Relaxed structures: Zr4SnC2Se

One point defect at a time was put into Zr4SnC2Se: Se-on-C antisite; Zr vacancy (site 2 of 2). The perfect cell has 32 atoms. Its lattice was held, and the atoms relaxed.

Zr4SnC2Se (P-6m2), relaxed in BEEF-vdW (VASP):
{"group": "P-6m2", "cell": {"a": 3.432, "c": 13.688}, "sites": [["C", "2i", "2/3", "1/3", 0.2661], ["Se", "1d", "1/3", "2/3", 0.5], ["Sn", "1a", 0, 0, 0], ["Zr", "2g", 0, 0, 0.3563], ["Zr", "2h", "1/3", "2/3", 0.1767]]}

A neutral Se-on-C antisite in Zr4SnC2Se (P-6m2), 32-atom cell, relaxed in r2SCAN (our DFT code):
{"group": "P3m1", "cell": {"a": 6.864, "c": 13.586}, "sites": [["C", "1a", 0, 0, 0.7348], ["C", "3d", 0.5, 0, 0.7344], ["C", "3d", 0.5006, 0.0012, 0.2647], ["Se", "1a", 0, 0, 0.2661], ["Se", "1b", "1/3", "2/3", 0.5092], ["Se", "3d", 0.3343, 0.1672, 0.5013], ["Sn", "1c", "2/3", "1/3", 0.992], ["Sn", "3d", 0.1676, 0.3353, 0.9986], ["Zr", "1b", "1/3", "2/3", 0.1736], ["Zr", "1b", "1/3", "2/3", 0.8236], ["Zr", "1c", "2/3", "1/3", 0.3587], ["Zr", "1c", "2/3", "1/3", 0.6441], ["Zr", "3d", 0.1652, 0.3304, 0.645], ["Zr", "3d", 0.1831, 0.3662, 0.3636], ["Zr", "3d", 0.3322, 0.1661, 0.8236], ["Zr", "3d", 0.363, 0.1815, 0.1682]]}

A neutral Se-on-C antisite in Zr4SnC2Se (P-6m2), 32-atom cell, relaxed in PBEsol (our DFT code):
{"group": "P3m1", "cell": {"a": 6.774, "c": 13.53}, "sites": [["C", "1a", 0, 0, 0.7352], ["C", "3d", 0.5, 0, 0.7347], ["C", "3d", 0.5003, 0.0006, 0.2647], ["Se", "1a", 0, 0, 0.2651], ["Se", "1b", "1/3", "2/3", 0.5087], ["Se", "3d", 0.3344, 0.1672, 0.5014], ["Sn", "1c", "2/3", "1/3", 0.9921], ["Sn", "3d", 0.1675, 0.335, 0.9985], ["Zr", "1b", "1/3", "2/3", 0.174], ["Zr", "1b", "1/3", "2/3", 0.8235], ["Zr", "1c", "2/3", "1/3", 0.3592], ["Zr", "1c", "2/3", "1/3", 0.6435], ["Zr", "3d", 0.1653, 0.3305, 0.6442], ["Zr", "3d", 0.1814, 0.3629, 0.3642], ["Zr", "3d", 0.3324, 0.1662, 0.8235], ["Zr", "3d", 0.3622, 0.1811, 0.1683]]}

A neutral Se-on-C antisite in Zr4SnC2Se (P-6m2), 32-atom cell, relaxed in BEEF-vdW (VASP):
{"group": "P3m1", "cell": {"a": 6.864, "c": 13.688}, "sites": [["C", "1b", "1/3", "2/3", 0.735], ["C", "3d", 0.3326, 0.1663, 0.2647], ["C", "3d", 0.3333, 0.1667, 0.7345], ["Se", "1b", "1/3", "2/3", 0.2659], ["Se", "1c", "2/3", "1/3", 0.5092], ["Se", "3d", 0.1662, 0.3324, 0.5014], ["Sn", "1a", 0, 0, 0.9918], ["Sn", "3d", 0.5008, 0.0016, 0.9985], ["Zr", "1a", 0, 0, 0.3584], ["Zr", "1a", 0, 0, 0.6443], ["Zr", "1c", "2/3", "1/3", 0.1741], ["Zr", "1c", "2/3", "1/3", 0.823], ["Zr", "3d", 0.003, 0.5015, 0.6453], ["Zr", "3d", 0.1517, 0.3034, 0.1685], ["Zr", "3d", 0.1672, 0.3344, 0.823], ["Zr", "3d", 0.5162, 0.0324, 0.3635]]}

A neutral Zr vacancy (site 2 of 2) in Zr4SnC2Se (P-6m2), 32-atom cell, relaxed in r2SCAN (our DFT code):
{"group": "P3m1", "cell": {"a": 6.864, "c": 13.586}, "sites": [["C", "1c", "2/3", "1/3", 0.2627], ["C", "1c", "2/3", "1/3", 0.7319], ["C", "3d", 0.1672, 0.3345, 0.7332], ["C", "3d", 0.176, 0.3521, 0.2722], ["Se", "1a", 0, 0, 0.4984], ["Se", "3d", 0.5021, 0.0042, 0.5003], ["Sn", "1b", "1/3", "2/3", 0.001], ["Sn", "3d", 0.3225, 0.1613, 0.0026], ["Zr", "1a", 0, 0, 0.8222], ["Zr", "1b", "1/3", "2/3", 0.3605], ["Zr", "1b", "1/3", "2/3", 0.6425], ["Zr", "3d", 0.0044, 0.5022, 0.1766], ["Zr", "3d", 0.3243, 0.1621, 0.3513], ["Zr", "3d", 0.3332, 0.1666, 0.6426], ["Zr", "3d", 0.5005, 0.0011, 0.8227]]}

A neutral Zr vacancy (site 2 of 2) in Zr4SnC2Se (P-6m2), 32-atom cell, relaxed in PBEsol (our DFT code):
{"group": "P3m1", "cell": {"a": 6.774, "c": 13.53}, "sites": [["C", "1c", "2/3", "1/3", 0.2626], ["C", "1c", "2/3", "1/3", 0.7323], ["C", "3d", 0.1671, 0.3343, 0.7335], ["C", "3d", 0.1751, 0.3502, 0.2712], ["Se", "1a", 0, 0, 0.4986], ["Se", "3d", 0.502, 0.004, 0.5], ["Sn", "1b", "1/3", "2/3", 0.001], ["Sn", "3d", 0.3238, 0.1619, 0.0028], ["Zr", "1a", 0, 0, 0.8221], ["Zr", "1b", "1/3", "2/3", 0.3609], ["Zr", "1b", "1/3", "2/3", 0.6418], ["Zr", "3d", 0.0042, 0.5021, 0.1771], ["Zr", "3d", 0.3256, 0.1628, 0.3526], ["Zr", "3d", 0.3331, 0.1666, 0.6418], ["Zr", "3d", 0.5004, 0.0008, 0.8226]]}

A neutral Zr vacancy (site 2 of 2) in Zr4SnC2Se (P-6m2), 32-atom cell, relaxed in BEEF-vdW (VASP):
{"group": "P3m1", "cell": {"a": 6.864, "c": 13.688}, "sites": [["C", "1c", "2/3", "1/3", 0.263], ["C", "1c", "2/3", "1/3", 0.7319], ["C", "3d", 0.1671, 0.3342, 0.7333], ["C", "3d", 0.1751, 0.3503, 0.2715], ["Se", "1a", 0, 0, 0.4987], ["Se", "3d", 0.5019, 0.0038, 0.5002], ["Sn", "1b", "1/3", "2/3", 0.0008], ["Sn", "3d", 0.3249, 0.1625, 0.0027], ["Zr", "1a", 0, 0, 0.8218], ["Zr", "1b", "1/3", "2/3", 0.3602], ["Zr", "1b", "1/3", "2/3", 0.6426], ["Zr", "3d", 0.0047, 0.5024, 0.1777], ["Zr", "3d", 0.3249, 0.1624, 0.3515], ["Zr", "3d", 0.333, 0.1665, 0.6428], ["Zr", "3d", 0.5005, 0.0009, 0.822]]}
